Ca2LaYMg4Si4 (C2/m)

This crystal was derived from CaLaAl2Si2 (P-3m1) by replacing 50% of the La by Y in an ordered pattern, then replacing Al by Mg.

Method
The geometry is from r2SCAN (our DFT code, 500 eV cutoff) under symmetry constraints. Values from the hybrid HSE06 (our DFT code) and PBEsol (our DFT code) follow a separate relaxation.

Computing times, on virtual CPUs of a shared AMD EPYC server
Method | k-points | One run
r2SCAN (our DFT code) | 7×7×7 | 2.5 min on 1 CPU
r2SCAN (VASP) | 7×7×7 | not given
PBEsol (our DFT code) | 7×7×7 | 1.8 min on 1 CPU
r2SCAN+SOC (our DFT code) | 7×7×7 | 3.5 min on 6 CPUs
HSE06 (our DFT code) | 7×7×7 | 3.1 min on 12 CPUs
One run is the wall time to compute the 12-atom cell from scratch, at fixed geometry with those k-points, plus any analysis of its bands, orbitals and charges, which differs between methods.

The cell's proportions changed by 30% as it relaxed. HSE06 tends to make a metal's bands too wide and its moments too large, so a GGA is often nearer to measurement. The density of states is a broadened average over interpolated bands, and can be 20% or more from the value at the Fermi level itself.

Structure
The crystal is monoclinic (C2/m). Its primitive cell in fractional coordinates:
a, b, c = 4.602, 7.973, 8.692 Å; α, β, γ = 117.24°, 105.35°, 90°
Mg 0.8878 0.22 0.7756
Mg 0.3853 0.7196 0.7705
Mg 0.1147 0.7804 0.2295
Mg 0.6122 0.28 0.2244
Si 0.6237 0.9541 0.2474
Si 0.1238 0.46 0.2476
Si 0.3762 0.04 0.7524
Si 0.8763 0.5459 0.7526
Ca 0.9991 0.9955 0.9983
Ca 0.5009 0.5045 0.0017
Y 0.75 0.75 0.5
La 0.25 0.25 0.5

Properties
Formation energy (eV/atom): r2SCAN gives −0.449, HSE06 gives −0.438, PBEsol gives −0.434
Volume per atom (Å³): r2SCAN gives 22.56, HSE06 gives 22.51, PBEsol gives 21.81
Bulk modulus (GPa): PBEsol gives 58
Density of states within 0.4 eV of E_F (states/eV per atom): r2SCAN gives 0.33, HSE06 gives 0.29, PBEsol gives 0.35
Shear modulus (GPa): PBEsol gives 46
Debye temperature from elasticity (K): PBEsol gives 439

It has no band gap in r2SCAN. It has none in HSE06 either.

Stability
At 0 K, PBEsol finds no imaginary vibration at the zone centre.